Crystal record: Li5InP (P4/mmm)

This crystal was built from Pd5InP (P4/mmm) by replacing Pd by Li.

VASP relaxed the cell in PBE, with PBE PAW potentials (Li_sv, P, In_d), a 520 eV cutoff, Gaussian smearing of 0.1 eV. A copy was also relaxed with the machine-learned potential PET-OMat-S.

Computing times, on virtual CPUs of a shared server
Method | k-points | One run
PBE (VASP) | 9×9×5 | 68 s on 1 CPU
r2SCAN (VASP) | 9×9×5 | 2.2 min on 1 CPU
PET-OMat-S | n/a | under 1 s on 1 CPU
One run is the wall time to compute the 7-atom cell from scratch, at fixed geometry with those k-points, plus any analysis of its bands, orbitals and charges, which differs between methods.

A machine-learned potential finds that this structure, once disturbed, distorts and gains at least 31 meV per atom. The density of states is a broadened average over interpolated bands, and can be 20% or more from the value at the Fermi level itself. The formation energy's elemental references include orthorhombic P.

The crystal is tetragonal (P4/mmm). Its primitive cell in POSCAR format:
Li5InP
1.0
4.2362 0 0
0 4.2362 0
0 0 6.9211
P Li In
1 5 1
Direct
0 0 0.5
0 0.5 0.3162
0 0.5 0.6838
0.5 0 0.3162
0.5 0 0.6838
0 0 0
0.5 0.5 0

Property | PBE | PET-OMat-S
Formation energy (eV/atom) | −0.419 | −0.417
Volume per atom (Å³) | 17.74 | 17.80
Bulk modulus (GPa) | 28 | 25
Density of states at E_F (states/eV per atom) | 0.45 | n/a
Shear modulus (GPa) | 17 | 14
Debye temperature from elasticity (K) | 336 | 309
Highest phonon at Γ (cm⁻¹) | 453 | 451

It has no band gap in PBE.

At 0 K, PBE finds no imaginary vibration at the zone centre, though PET-OMat-S finds it unstable, with imaginary vibration in a supercell of 28 atoms (down to 205i cm⁻¹).